Relaxed structures: VWPt6

In VWPt6, one Pt atom in 18 (site 2 of 2) was replaced by Ni, Zn or Au. All runs used one cell of 24 atoms, in which the atoms and the lattice relaxed.

Ni substituting for Pt (site 2 of 2) in VWPt6 (P-6m2), 1 in 18, relaxed in r2SCAN:
24
Lattice="5.4697 -0.0032 4.5698 -2.7376 4.7353 4.5698 -2.7327 -4.7331 4.5706" pbc="T T T"
Pt 0.006 -1.541 2.3
Pt -1.342 0.771 2.285
Pt 1.35 0.766 2.283
Pt 2.771 -0.035 4.527
Pt -1.392 -2.345 4.582
V -0.004 0.002 4.57
Pt -1.338 2.399 4.566
Pt 1.337 0.764 6.84
W -2.743 -1.572 6.855
Pt 0.011 -1.553 6.857
W 2.726 -1.609 6.855
Pt -1.34 0.776 6.855
W 0.019 3.178 6.855
V 2.719 -4.731 9.124
Pt -1.398 -2.356 9.129
Pt 1.406 -2.395 9.1
Pt 2.722 -0.044 9.144
Pt 1.345 2.377 9.14
Pt -2.694 -0.019 9.18
V -0.014 0.012 9.157
Pt -1.322 2.352 9.183
Pt -0.038 -1.492 11.411
Ni -1.331 0.767 11.425
Pt 1.272 0.777 11.439

Zn substituting for Pt (site 2 of 2) in VWPt6 (P-6m2), 1 in 18, spin-polarized, relaxed in r2SCAN:
24
Lattice="5.4978 0.0128 4.5807 -2.7378 4.7676 4.5807 -2.7562 -4.7739 4.5761" pbc="T T T"
Pt 0.007 -1.573 2.327
Pt 1.349 0.782 2.304
Pt 2.791 -0.029 4.523
Pt -1.408 -2.368 4.593
V 0.001 0.002 4.579
Pt -1.342 2.419 4.557
V -2.693 4.728 4.644
Pt 1.368 0.785 6.832
Zn 1.332 -3.949 6.867
W -2.766 -1.583 6.867
Pt 0 -1.555 6.854
W 2.777 -1.547 6.872
Pt -1.355 0.802 6.881
Pt 4.129 0.789 6.858
W -0.007 3.141 6.867
Pt -1.407 -2.366 9.141
Pt 1.407 -2.394 9.122
V 0.059 -0.015 9.094
Pt -2.715 -0.023 9.193
Pt 2.734 -0.03 9.181
Pt -1.315 2.369 9.216
Pt 1.364 2.402 9.16
Pt -0.055 -1.511 11.424
Pt 1.288 0.814 11.472

Au substituting for Pt (site 2 of 2) in VWPt6 (P-6m2), 1 in 18, relaxed in r2SCAN:
24
Lattice="5.4926 0.0086 4.6027 -2.7389 4.7611 4.6027 -2.7534 -4.769 4.6023" pbc="T T T"
V 0.025 -0.016 0.045
Pt -0.007 -1.547 2.308
Pt -1.348 0.768 2.299
Pt 1.311 0.769 2.308
Pt -1.408 -2.375 4.603
Pt -2.744 -0.046 4.608
V -0.001 0.001 4.603
Pt 2.75 -0.039 4.606
Pt -1.331 2.4 4.597
W -2.75 -1.592 6.904
W 2.761 -1.553 6.907
Pt -0.01 -1.519 6.897
Pt -1.339 0.784 6.906
Pt 1.337 0.78 6.897
W -0.013 3.147 6.901
Pt -1.401 -2.362 9.204
Pt 1.409 -2.362 9.214
Pt -2.742 -0.047 9.196
V 0.027 -0.013 9.16
Pt -1.33 2.399 9.202
Pt 1.342 2.405 9.205
Pt -0.005 -1.554 11.507
Au -1.364 0.788 11.506
Pt 1.344 0.782 11.506
